Relaxed structures: SnSi5C6

One point defect at a time was put into SnSi5C6: Si-on-C antisite (site 1 of 6); C vacancy (site 5 of 6); C-on-Si antisite (site 5 of 5). The perfect cell has 24 atoms. Its lattice was held, and the atoms relaxed.

SnSi5C6 (Cm), relaxed in r2SCAN (VASP):
{"group": "Cm", "cell": {"a": 16.453, "b": 3.159, "c": 5.485, "beta": 109.43}, "sites": [["C", "2a", 0.1659, 0.5, 0.3326], ["C", "2a", 0.1793, 0, 0.8451], ["C", "2a", 0.3323, 0.5, 0.1688], ["C", "2a", 0.3347, 0, 0.6656], ["C", "2a", 0.4911, 0, 0.4629], ["C", "2a", 0.4956, 0.5, 0.0218], ["Si", "2a", 0.0394, 0.5, 0.2081], ["Si", "2a", 0.2109, 0, 0.5413], ["Si", "2a", 0.2122, 0.5, 0.0478], ["Si", "2a", 0.3727, 0, 0.3685], ["Si", "2a", 0.3735, 0.5, 0.8784], ["Sn", "2a", 0.0423, 0, 0.7089]]}

A neutral Si-on-C antisite (site 1 of 6) in SnSi5C6 (Cm), 24-atom cell, relaxed in r2SCAN (VASP):
24
Lattice="0 6.3179 0 1.8304 3.1589 -5.1707 -6.4 -1.5795 -5.1684" pbc="T T T"
Si -4.512 1.581 -10.18
C -4.551 4.737 -10.184
C -5.289 3.152 -7.86
C -5.296 6.325 -7.862
C -2.738 4.745 -7.738
C -2.693 7.891 -7.684
Si -3.604 3.163 -7.122
Si -0.988 4.749 -7.115
Si -3.621 6.314 -7.128
Si -0.958 7.889 -7.08
C -3.655 0.04 -5.209
C -3.597 3.118 -5.188
C -0.98 4.779 -5.162
C -0.931 7.858 -5.144
Si -1.919 6.343 -4.566
Si -4.565 1.581 -4.485
Si -1.828 3.135 -4.538
Si 0.813 4.896 -4.481
Si 0.831 7.739 -4.477
Si -4.281 4.732 -4.418
C -2.081 0.002 -2.686
C -1.996 3.158 -2.641
Sn -0.06 6.318 -2.111
Sn 0.009 3.158 -1.935

A neutral Si-on-C antisite (site 1 of 6) in SnSi5C6 (Cm), 24-atom cell, relaxed in PBEsol (GPAW):
24
Lattice="0 6.3259 0 1.8297 3.1629 -5.1741 -6.4058 -1.5815 -5.1747" pbc="T T T"
Si -4.507 1.585 -10.177
C -4.554 4.74 -10.201
C -5.301 3.156 -7.865
C -5.307 6.336 -7.871
C -2.745 4.751 -7.747
C -2.699 7.902 -7.688
Si -3.609 3.167 -7.127
Si -0.99 4.755 -7.119
Si -3.626 6.323 -7.134
Si -0.957 7.898 -7.081
C -3.662 0.042 -5.216
C -3.601 3.118 -5.195
C -0.989 4.783 -5.169
C -0.933 7.869 -5.15
Si -1.921 6.352 -4.571
Si -4.568 1.583 -4.491
Si -1.827 3.139 -4.544
Si 0.798 4.906 -4.489
Si 0.824 7.743 -4.488
Si -4.263 4.737 -4.415
C -2.083 0.001 -2.687
C -1.995 3.162 -2.644
Sn -0.066 6.328 -2.114
Sn 0.006 3.163 -1.938

A neutral C vacancy (site 5 of 6) in SnSi5C6 (Cm), 24-atom cell, spin-polarized, relaxed in r2SCAN (VASP):
23
Lattice="0 6.3179 0 1.8304 3.1589 -5.1707 -6.4 -1.5795 -5.1684" pbc="T T T"
C -4.56 1.59 -10.185
C -4.528 4.713 -10.182
C -5.311 3.159 -7.851
C -5.29 6.314 -7.84
C -2.746 1.583 -7.746
C -2.729 4.739 -7.731
Si -0.975 7.902 -7.169
Si -3.621 3.163 -7.12
Si -0.975 4.74 -7.116
Si -3.604 6.317 -7.113
C -3.702 3.173 -5.191
C -0.887 4.741 -5.175
C -3.677 6.311 -5.188
Si -4.548 1.575 -4.484
Si -1.905 3.217 -4.541
Si -4.575 4.744 -4.493
Si 0.949 4.736 -4.498
Si -1.889 6.267 -4.536
Si 1.014 7.885 -4.492
C -2.003 0.017 -2.646
C -2.005 3.147 -2.646
Sn -0.008 3.153 -1.943
Sn -0.012 6.319 -1.942

A neutral C vacancy (site 5 of 6) in SnSi5C6 (Cm), 24-atom cell, spin-polarized, relaxed in PBEsol (GPAW):
23
Lattice="0 6.3259 0 1.8297 3.1629 -5.1741 -6.4058 -1.5815 -5.1747" pbc="T T T"
C -4.569 1.593 -10.198
C -4.542 4.724 -10.194
C -5.32 3.163 -7.855
C -5.307 6.323 -7.854
C -2.747 1.584 -7.749
C -2.735 4.745 -7.738
Si -0.97 7.909 -7.165
Si -3.622 3.166 -7.124
Si -0.975 4.745 -7.118
Si -3.611 6.324 -7.122
C -3.7 3.174 -5.194
C -0.888 4.746 -5.178
C -3.684 6.32 -5.194
Si -4.554 1.578 -4.488
Si -1.897 3.217 -4.545
Si -4.576 4.748 -4.495
Si 0.944 4.743 -4.505
Si -1.888 6.277 -4.545
Si 0.991 7.902 -4.509
C -2.001 0.016 -2.648
C -2 3.15 -2.647
Sn -0.008 3.158 -1.942
Sn -0.013 6.328 -1.943

A neutral C-on-Si antisite (site 5 of 5) in SnSi5C6 (Cm), 24-atom cell, relaxed in r2SCAN (VASP):
24
Lattice="0 6.3179 0 1.8304 3.1589 -5.1707 -6.4 -1.5795 -5.1684" pbc="T T T"
C -4.636 4.886 -10.134
C -4.631 7.751 -10.135
C -5.324 6.318 -8.063
C -5.294 3.158 -7.842
C -2.73 4.74 -7.736
C -2.711 7.894 -7.713
Si -3.643 6.318 -7.179
Si -3.603 3.156 -7.112
Si -0.97 4.743 -7.119
Si -0.93 7.895 -7.092
C -3.753 0.008 -5.227
C -3.642 3.146 -5.183
C -0.913 4.742 -5.164
C -0.761 7.9 -5.112
Si -1.846 6.33 -4.551
Si -4.594 1.613 -4.487
Si -1.815 3.149 -4.533
Si -4.575 4.703 -4.478
Si 0.916 4.742 -4.48
C 0.968 7.894 -4.471
C -2.013 0.002 -2.659
C -1.996 3.159 -2.646
Sn 0.007 3.148 -1.935
Sn 0 6.328 -1.942

A neutral C-on-Si antisite (site 5 of 5) in SnSi5C6 (Cm), 24-atom cell, relaxed in PBEsol (GPAW):
24
Lattice="0 6.3259 0 1.8297 3.1629 -5.1741 -6.4058 -1.5815 -5.1747" pbc="T T T"
C -5.34 6.326 -8.09
C -5.303 3.162 -7.847
C -2.736 4.747 -7.742
C -2.712 7.902 -7.715
Si -3.656 6.326 -7.189
Si -3.605 3.16 -7.116
Si -0.97 4.75 -7.124
Si -0.924 7.905 -7.09
C -3.767 0.009 -5.234
C -3.641 3.147 -5.186
C -0.916 4.75 -5.17
C -0.722 7.911 -5.104
C 1.746 6.494 -4.967
C 1.753 9.322 -4.967
Si -1.845 6.342 -4.559
Si -4.607 1.617 -4.492
Si -1.808 3.15 -4.538
Si -4.583 4.704 -4.481
Si 0.913 4.749 -4.489
C 0.948 7.904 -4.488
C -2.009 0.003 -2.662
C -1.99 3.164 -2.647
Sn 0.01 3.149 -1.934
Sn 0.002 6.338 -1.942
